Trigonal AlGeP from first principles

AlGeP was modelled from AlSiP (P3m1) by replacing Si by Ge.

How was it computed?
We optimised the atoms and lattice with plane-wave r2SCAN in VASP, keeping the symmetry. We then ran the hybrid HSE06 (VASP) on the result.

Computing times, on virtual CPUs of a shared Intel Xeon server
Method | k-points | One run
r2SCAN (VASP) | 12×12×4 | not given
MS2 (GPAW) | 12×12×4 | 1.8 min on 2 CPUs
SCAN+rVV10 (VASP) | 12×12×4 | not given
RS-DDH (VASP) | 7×7×2 | not given
HSE06 (VASP) | 7×7×2 | not given
One run is the wall time to compute the 6-atom cell from scratch, at fixed geometry with those k-points, plus any analysis of its bands, orbitals and charges, which differs between methods. One run of RS-DDH (VASP) leaves out the run for its permittivity.

The formation energy's elemental references include orthorhombic P. A mobility here is the drift mobility that phonons alone allow, with no impurities, defects or alloy disorder; a Hall mobility can be 0.6 to 2 times that. It is from the Boltzmann equation at the r2SCAN geometry, with bands fitted to a separate HSE06 run and spin–orbit coupling added. The phonons and couplings are PBEsol's, as the program for them takes no meta-GGA. The phonons are adjusted to match the speeds of sound and zone-centre vibrations of r2SCAN (VASP), and PBEsol's permittivity is lowered by a rule tuned to measured ones. In tests with r2SCAN the mobility was 0.7 to 1.2 times the highest measured one for the purest crystals (Si, Ge, GaAs and InP). Across 33 crystals this ratio was typically 1.3, as it was with PBEsol, and between 0.8 and 5 in four cases out of five. A change of under about 10% can be numerical.

What does the calculation predict?
Property | r2SCAN | HSE06
Band gap (eV) | 0.98 | 1.29
Formation energy (eV/atom) | −0.434 | n/a
Volume per atom (Å³) | 21.33 | n/a
Electron mobility at 300 K (mean over directions), in cm²/(V s) | 326 | n/a

In r2SCAN the gap is indirect; the valence edge is mainly Ge p. Local-orbital PBEsol in the program PySCF disagrees on the band gap, giving 0.60 eV. WC in the program GPAW disagrees on the band gap, giving 0.62 eV.

What is known of its stability?
At 0 K, r2SCAN finds no imaginary vibration at the zone centre.

Where are the atoms?
The crystal is trigonal (P3m1). Its primitive cell in JSON:
{"lattice_angstrom": [[3.9168, 0.0, 0.0], [-1.9584, 3.392, 0.0], [0.0, 0.0, 9.6335]], "species": ["Al", "Al", "Ge", "Ge", "P", "P"], "fractional": [[0.0, 0.0, 0.005], [0.3333, 0.6667, 0.3315], [0.0, 0.0, 0.7461], [0.6667, 0.3333, 0.6568], [0.3333, 0.6667, 0.0865], [0.6667, 0.3333, 0.4113]]}